Relaxed structures: LaYLuScO6

In LaYLuScO6, every Lu atom was replaced by Al or Ti. Each began in the structure of LaYLuScO6, and the atoms and the lattice relaxed within its symmetry.

LaYLuScO6 (R3), relaxed in PW91 (VASP):
{"group": "R3", "cell": {"a": 5.705, "c": 17.13}, "sites": [["La", "3a", 0, 0, 0.4997], ["Lu", "3a", 0, 0, 0.0036], ["O", "9b", 0.0055, 0.6923, 0.399], ["O", "9b", 0.0231, 0.3077, 0.6019], ["Sc", "3a", 0, 0, 0.689], ["Y", "3a", 0, 0, 0.3051]]}

LaYLuScO6 (R3), relaxed in PBE (CP2K):
{"group": "R3", "cell": {"a": 5.703, "c": 17.202}, "sites": [["La", "3a", 0, 0, 0.4997], ["Lu", "3a", 0, 0, 0.0033], ["O", "9b", 0.0051, 0.6915, 0.3987], ["O", "9b", 0.0237, 0.3082, 0.6022], ["Sc", "3a", 0, 0, 0.689], ["Y", "3a", 0, 0, 0.3052]]}

LaYAlScO6 (R3), relaxed in r2SCAN (VASP):
{"group": "R3", "cell": {"a": 5.355, "c": 16.859}, "sites": [["Al", "3a", 0, 0, 0.9978], ["La", "3a", 0, 0, 0.5015], ["O", "9b", 0.0043, 0.3983, 0.7285], ["O", "9b", 0.0376, 0.6954, 0.6026], ["Sc", "3a", 0, 0, 0.3088], ["Y", "3a", 0, 0, 0.6985]]}

LaYAlScO6 (R3), relaxed in PBEsol (GPAW):
{"group": "R3", "cell": {"a": 5.335, "c": 16.812}, "sites": [["Al", "3a", 0, 0, 0.9978], ["La", "3a", 0, 0, 0.5012], ["O", "9b", 0.0018, 0.3957, 0.7288], ["O", "9b", 0.0347, 0.6955, 0.6026], ["Sc", "3a", 0, 0, 0.3092], ["Y", "3a", 0, 0, 0.6977]]}

LaYAlScO6 (R3), relaxed in PW91 (VASP):
{"group": "R3", "cell": {"a": 5.387, "c": 16.926}, "sites": [["Al", "3a", 0, 0, 0.002], ["La", "3a", 0, 0, 0.4988], ["O", "9b", 0.0075, 0.6386, 0.7309], ["O", "9b", 0.0628, 0.3365, 0.6044], ["Sc", "3a", 0, 0, 0.6913], ["Y", "3a", 0, 0, 0.302]]}

LaYAlScO6 (R3), relaxed in PBE (CP2K):
{"group": "R3", "cell": {"a": 5.391, "c": 17.004}, "sites": [["Al", "3a", 0, 0, 0.998], ["La", "3a", 0, 0, 0.5012], ["O", "9b", 0.0029, 0.3955, 0.7286], ["O", "9b", 0.0346, 0.6938, 0.6027], ["Sc", "3a", 0, 0, 0.309], ["Y", "3a", 0, 0, 0.6978]]}
